Relaxed structures: Sc4BiSb2

One point defect at a time was put into Sc4BiSb2: Bi vacancy; H interstitial. The perfect cell has 28 atoms. Its lattice was held, and the atoms relaxed.

Sc4BiSb2 (I-42d), relaxed in r2SCAN:
{"group": "I-42d", "cell": {"a": 8.772, "c": 8.705}, "sites": [["Bi", "4a", 0, 0, 0], ["Sb", "8d", 0.1291, 0.75, 0.625], ["Sc", "16e", 0.0762, 0.67, 0.9445]]}

Sc4BiSb2 (I-42d), relaxed in PBEsol:
{"group": "I-42d", "cell": {"a": 8.662, "c": 8.62}, "sites": [["Bi", "4a", 0, 0, 0], ["Sb", "8d", 0.1288, 0.75, 0.625], ["Sc", "16e", 0.0767, 0.6704, 0.9452]]}

A neutral Bi vacancy in Sc4BiSb2 (I-42d), 28-atom cell, relaxed in r2SCAN:
{"group": "P-4", "cell": {"a": 8.772, "c": 8.705}, "sites": [["Bi", "1a", 0, 0, 0], ["Bi", "2g", 0, 0.5, 0.2465], ["Sb", "4h", 0.1357, 0.7468, 0.6234], ["Sb", "4h", 0.2523, 0.3716, 0.8674], ["Sc", "4h", 0.0733, 0.6714, 0.9431], ["Sc", "4h", 0.075, 0.8301, 0.3069], ["Sc", "4h", 0.1742, 0.4259, 0.5494], ["Sc", "4h", 0.3302, 0.4206, 0.1861]]}

A neutral Bi vacancy in Sc4BiSb2 (I-42d), 28-atom cell, relaxed in PBEsol:
{"group": "P-4", "cell": {"a": 8.662, "c": 8.62}, "sites": [["Bi", "1a", 0, 0, 0], ["Bi", "2g", 0, 0.5, 0.2481], ["Sb", "4h", 0.1324, 0.7475, 0.6238], ["Sb", "4h", 0.2522, 0.3721, 0.8695], ["Sc", "4h", 0.0743, 0.6714, 0.9445], ["Sc", "4h", 0.0765, 0.8293, 0.3054], ["Sc", "4h", 0.1772, 0.4261, 0.5496], ["Sc", "4h", 0.3298, 0.4203, 0.1895]]}

A neutral H interstitial in Sc4BiSb2 (I-42d), 28-atom cell, relaxed in r2SCAN:
{"group": "P-4", "cell": {"a": 8.772, "c": 8.705}, "sites": [["Bi", "1a", 0, 0, 0], ["Bi", "1d", 0.5, 0.5, 0.5], ["Bi", "2g", 0, 0.5, 0.246], ["H", "1c", 0.5, 0.5, 0], ["Sb", "4h", 0.1316, 0.7482, 0.626], ["Sb", "4h", 0.2386, 0.3672, 0.8678], ["Sc", "4h", 0.0742, 0.8313, 0.3089], ["Sc", "4h", 0.082, 0.6718, 0.9477], ["Sc", "4h", 0.1714, 0.4249, 0.5485], ["Sc", "4h", 0.3375, 0.4288, 0.1781]]}

A neutral H interstitial in Sc4BiSb2 (I-42d), 28-atom cell, relaxed in PBEsol:
{"group": "P-4", "cell": {"a": 8.662, "c": 8.62}, "sites": [["Bi", "1a", 0, 0, 0], ["Bi", "1d", 0.5, 0.5, 0.5], ["Bi", "2g", 0, 0.5, 0.2455], ["H", "1c", 0.5, 0.5, 0], ["Sb", "4h", 0.1311, 0.7484, 0.6259], ["Sb", "4h", 0.2396, 0.3678, 0.8681], ["Sc", "4h", 0.0749, 0.8305, 0.3078], ["Sc", "4h", 0.0819, 0.6719, 0.9474], ["Sc", "4h", 0.171, 0.4242, 0.5484], ["Sc", "4h", 0.3365, 0.4278, 0.18]]}
